Relaxed structures: CuAlSe2

In CuAlSe2, one Cu atom in 8 was replaced by Na, Ru or Ta. All runs used one cell of 32 atoms, in which the atoms and the lattice relaxed.

CuAlSe2 (I-42d), relaxed in vdW-DF3-opt1 (Quantum ESPRESSO):
{"group": "I-42d", "cell": {"a": 5.577, "c": 11.039}, "sites": [["Al", "4b", 0, 0, 0.5], ["Cu", "4a", 0, 0, 0], ["Se", "8d", 0.2488, 0.75, 0.125]]}

Na substituting for Cu in CuAlSe2 (I-42d), 1 in 8, relaxed in r2SCAN (our DFT code):
{"group": "I-4", "cell": {"a": 8.008, "c": 22.096}, "sites": [["Al", "4e", 0, 0, 0.2519], ["Al", "4f", 0, 0.5, 0.5031], ["Al", "8g", 0.2442, 0.7449, 0.3768], ["Cu", "2a", 0, 0, 0], ["Cu", "2b", 0, 0, 0.5], ["Cu", "2c", 0, 0.5, 0.25], ["Cu", "8g", 0.2418, 0.749, 0.1232], ["Na", "2d", 0, 0.5, 0.75], ["Se", "8g", 0.0002, 0.2561, 0.4401], ["Se", "8g", 0.0022, 0.2303, 0.68], ["Se", "8g", 0.0023, 0.2477, 0.1884], ["Se", "8g", 0.0037, 0.751, 0.9367]]}

Na substituting for Cu in CuAlSe2 (I-42d), 1 in 8, relaxed in PBEsol (our DFT code):
{"group": "I-4", "cell": {"a": 7.951, "c": 22.079}, "sites": [["Al", "4e", 0, 0, 0.2521], ["Al", "4f", 0, 0.5, 0.5036], ["Al", "8g", 0.2434, 0.7439, 0.377], ["Cu", "2a", 0, 0, 0], ["Cu", "2b", 0, 0, 0.5], ["Cu", "2c", 0, 0.5, 0.25], ["Cu", "8g", 0.2408, 0.7489, 0.123], ["Na", "2d", 0, 0.5, 0.75], ["Se", "8g", 0.0004, 0.7688, 0.6791], ["Se", "8g", 0.0005, 0.7497, 0.1886], ["Se", "8g", 0.0013, 0.7542, 0.9366], ["Se", "8g", 0.0033, 0.2539, 0.4405]]}

Na substituting for Cu in CuAlSe2 (I-42d), 1 in 8, relaxed in vdW-DF3-opt1 (Quantum ESPRESSO):
{"group": "I-4", "cell": {"a": 7.976, "c": 22.106}, "sites": [["Al", "4e", 0, 0, 0.2519], ["Al", "4f", 0, 0.5, 0.5034], ["Al", "8g", 0.2437, 0.7443, 0.3769], ["Cu", "2a", 0, 0, 0], ["Cu", "2b", 0, 0, 0.5], ["Cu", "2c", 0, 0.5, 0.25], ["Cu", "8g", 0.2412, 0.7492, 0.1232], ["Na", "2d", 0, 0.5, 0.75], ["Se", "8g", 0.0002, 0.2497, 0.1885], ["Se", "8g", 0.0004, 0.2316, 0.6797], ["Se", "8g", 0.002, 0.7533, 0.9366], ["Se", "8g", 0.0026, 0.2543, 0.4403]]}

Na substituting for Cu in CuAlSe2 (I-42d), 1 in 8, relaxed in r2SCAN+D3(BJ) (our DFT code):
{"group": "I-4", "cell": {"a": 7.962, "c": 21.984}, "sites": [["Al", "4e", 0, 0, 0.2518], ["Al", "4f", 0, 0.5, 0.5032], ["Al", "8g", 0.2441, 0.7448, 0.3768], ["Cu", "2a", 0, 0, 0], ["Cu", "2b", 0, 0, 0.5], ["Cu", "2c", 0, 0.5, 0.25], ["Cu", "8g", 0.2418, 0.7491, 0.1232], ["Na", "2d", 0, 0.5, 0.75], ["Se", "8g", 0.0006, 0.2557, 0.4402], ["Se", "8g", 0.0019, 0.2309, 0.6801], ["Se", "8g", 0.0019, 0.248, 0.1884], ["Se", "8g", 0.0034, 0.7514, 0.9366]]}

Na substituting for Cu in CuAlSe2 (I-42d), 1 in 8, relaxed in HSE06 (our DFT code):
{"group": "I-4", "cell": {"a": 8.069, "c": 22.081}, "sites": [["Al", "4e", 0, 0, 0.2517], ["Al", "4f", 0, 0.5, 0.5029], ["Al", "8g", 0.2446, 0.7452, 0.3767], ["Cu", "2a", 0, 0, 0], ["Cu", "2b", 0, 0, 0.5], ["Cu", "2c", 0, 0.5, 0.25], ["Cu", "8g", 0.2427, 0.7491, 0.1234], ["Na", "2d", 0, 0.5, 0.75], ["Se", "8g", 0.0021, 0.7421, 0.4399], ["Se", "8g", 0.0045, 0.2292, 0.6805], ["Se", "8g", 0.0045, 0.2455, 0.1883], ["Se", "8g", 0.0057, 0.7485, 0.9367]]}

Ru substituting for Cu in CuAlSe2 (I-42d), 1 in 8, spin-polarized, relaxed in r2SCAN (our DFT code):
{"group": "I-4", "cell": {"a": 7.944, "c": 22.144}, "sites": [["Al", "4e", 0, 0, 0.2501], ["Al", "4f", 0, 0.5, 0.5013], ["Al", "8g", 0.2479, 0.252, 0.1242], ["Cu", "2a", 0, 0, 0], ["Cu", "2b", 0, 0, 0.5], ["Cu", "2c", 0, 0.5, 0.25], ["Cu", "8g", 0.2464, 0.7495, 0.1242], ["Ru", "2d", 0, 0.5, 0.75], ["Se", "8g", 0.0005, 0.2412, 0.6844], ["Se", "8g", 0.0006, 0.7469, 0.4386], ["Se", "8g", 0.0019, 0.2487, 0.1878], ["Se", "8g", 0.002, 0.7497, 0.9372]]}

Ru substituting for Cu in CuAlSe2 (I-42d), 1 in 8, spin-polarized, relaxed in PBEsol (our DFT code):
{"group": "I-4", "cell": {"a": 7.874, "c": 22.118}, "sites": [["Al", "4e", 0, 0, 0.2498], ["Al", "4f", 0, 0.5, 0.5008], ["Al", "8g", 0.2489, 0.251, 0.1245], ["Cu", "2a", 0, 0, 0], ["Cu", "2b", 0, 0, 0.5], ["Cu", "2c", 0, 0.5, 0.25], ["Cu", "8g", 0.2467, 0.7497, 0.1242], ["Ru", "2d", 0, 0.5, 0.75], ["Se", "8g", 0.0006, 0.7484, 0.1877], ["Se", "8g", 0.0009, 0.2479, 0.9374], ["Se", "8g", 0.0018, 0.2497, 0.4383], ["Se", "8g", 0.0033, 0.7532, 0.6853]]}

Ru substituting for Cu in CuAlSe2 (I-42d), 1 in 8, spin-polarized, relaxed in r2SCAN+D3(BJ) (our DFT code):
{"group": "I-4", "cell": {"a": 7.898, "c": 22.034}, "sites": [["Al", "4e", 0, 0, 0.25], ["Al", "4f", 0, 0.5, 0.5013], ["Al", "8g", 0.2478, 0.252, 0.1242], ["Cu", "2a", 0, 0, 0], ["Cu", "2b", 0, 0, 0.5], ["Cu", "2c", 0, 0.5, 0.25], ["Cu", "8g", 0.2462, 0.7494, 0.1242], ["Ru", "2d", 0, 0.5, 0.75], ["Se", "8g", 0, 0.2414, 0.6843], ["Se", "8g", 0.0003, 0.7472, 0.4387], ["Se", "8g", 0.0016, 0.2491, 0.1878], ["Se", "8g", 0.0016, 0.7501, 0.9372]]}

Ru substituting for Cu in CuAlSe2 (I-42d), 1 in 8, spin-polarized, relaxed in HSE06 (our DFT code):
{"group": "I-4", "cell": {"a": 8.001, "c": 22.136}, "sites": [["Al", "4e", 0, 0, 0.25], ["Al", "4f", 0, 0.5, 0.5011], ["Al", "8g", 0.2481, 0.2516, 0.1243], ["Cu", "2a", 0, 0, 0], ["Cu", "2b", 0, 0, 0.5], ["Cu", "2c", 0, 0.5, 0.25], ["Cu", "8g", 0.2464, 0.7495, 0.1242], ["Ru", "2d", 0, 0.5, 0.75], ["Se", "8g", 0.0026, 0.2397, 0.6847], ["Se", "8g", 0.0031, 0.745, 0.4385], ["Se", "8g", 0.004, 0.7474, 0.9373], ["Se", "8g", 0.0041, 0.2466, 0.1877]]}

Ta substituting for Cu in CuAlSe2 (I-42d), 1 in 8, spin-polarized, relaxed in r2SCAN (our DFT code):
{"group": "I-4", "cell": {"a": 7.986, "c": 22.089}, "sites": [["Al", "4e", 0, 0, 0.2471], ["Al", "4f", 0, 0.5, 0.5012], ["Al", "8g", 0.247, 0.252, 0.1241], ["Cu", "2a", 0, 0, 0], ["Cu", "2b", 0, 0, 0.5], ["Cu", "2c", 0, 0.5, 0.25], ["Cu", "8g", 0.245, 0.7505, 0.1235], ["Se", "8g", 0.0007, 0.747, 0.4388], ["Se", "8g", 0.0007, 0.7659, 0.6842], ["Se", "8g", 0.0016, 0.2509, 0.1872], ["Se", "8g", 0.0025, 0.7495, 0.9373], ["Ta", "2d", 0, 0.5, 0.75]]}

Ta substituting for Cu in CuAlSe2 (I-42d), 1 in 8, spin-polarized, relaxed in PBEsol (our DFT code):
{"group": "I-4", "cell": {"a": 7.914, "c": 22.128}, "sites": [["Al", "4e", 0, 0, 0.2471], ["Al", "4f", 0, 0.5, 0.5008], ["Al", "8g", 0.2473, 0.2509, 0.124], ["Cu", "2a", 0, 0, 0], ["Cu", "2b", 0, 0, 0.5], ["Cu", "2c", 0, 0.5, 0.25], ["Cu", "8g", 0.2427, 0.7507, 0.1231], ["Se", "8g", 0.0004, 0.7463, 0.1874], ["Se", "8g", 0.0005, 0.2478, 0.9375], ["Se", "8g", 0.0018, 0.2501, 0.4387], ["Se", "8g", 0.0053, 0.7624, 0.6836], ["Ta", "2d", 0, 0.5, 0.75]]}

Ta substituting for Cu in CuAlSe2 (I-42d), 1 in 8, spin-polarized, relaxed in r2SCAN+D3(BJ) (our DFT code):
{"group": "I-4", "cell": {"a": 7.941, "c": 21.977}, "sites": [["Al", "4e", 0, 0, 0.2469], ["Al", "4f", 0, 0.5, 0.5013], ["Al", "8g", 0.247, 0.2519, 0.1241], ["Cu", "2a", 0, 0, 0], ["Cu", "2b", 0, 0, 0.5], ["Cu", "2c", 0, 0.5, 0.25], ["Cu", "8g", 0.2447, 0.7503, 0.1234], ["Se", "8g", 0.0006, 0.7473, 0.4389], ["Se", "8g", 0.0012, 0.7662, 0.684], ["Se", "8g", 0.0013, 0.2513, 0.1872], ["Se", "8g", 0.0022, 0.7499, 0.9373], ["Ta", "2d", 0, 0.5, 0.75]]}
